Crystal record: YPdScO4 (I4mm)

YPdScO4 was derived from LaPdInO4 (I4mm; itself made from La2CuO4 by substitution) by replacing La by Y, then replacing In by Sc.

The geometry is from PBE (VASP, 520 eV cutoff) under symmetry constraints. Values from the machine-learned potential MACE-MPA-0 follow a separate relaxation.

Computing times, on virtual CPUs of a shared server
Method | k-points | One run
PBE (VASP) | 10×10×10 | 3.5 min on 1 CPU
MACE-MPA-0 | n/a | under 1 s on 1 CPU
One run is the wall time to compute the 7-atom cell from scratch, at fixed geometry with those k-points, plus any analysis of its bands, orbitals and charges, which differs between methods.

A machine-learned potential finds that this structure, once disturbed, distorts and gains at least 162 meV per atom.

The crystal is tetragonal (I4mm). Its primitive cell in extended XYZ format, in Å:
7
Lattice="0 -3.8819 0 -3.8819 0 0 1.9409 -1.9409 -5.7471" pbc="T T T"
O 0 -1.941 -5.622
O -1.941 -3.882 -5.622
O -1.941 -3.882 -2.931
O 0 -1.941 -2.931
Pd 0 -3.882 -0.229
Sc 0 -3.882 -3.878
Y -1.941 -1.941 -1.775

Y has 4 O at 2.26 Å; Sc has 8 O at 2.16 to 2.61 Å; Pd has 4 O at 1.97 Å.

Band gap (eV): PBE gives 0.17
Formation energy (eV/atom): PBE gives −2.469, MACE-MPA-0 gives −2.591
Volume per atom (Å³): PBE gives 12.37, MACE-MPA-0 gives 12.65

At 0 K, MACE-MPA-0 finds it unstable, with imaginary vibration at the zone centre (down to 40i cm⁻¹).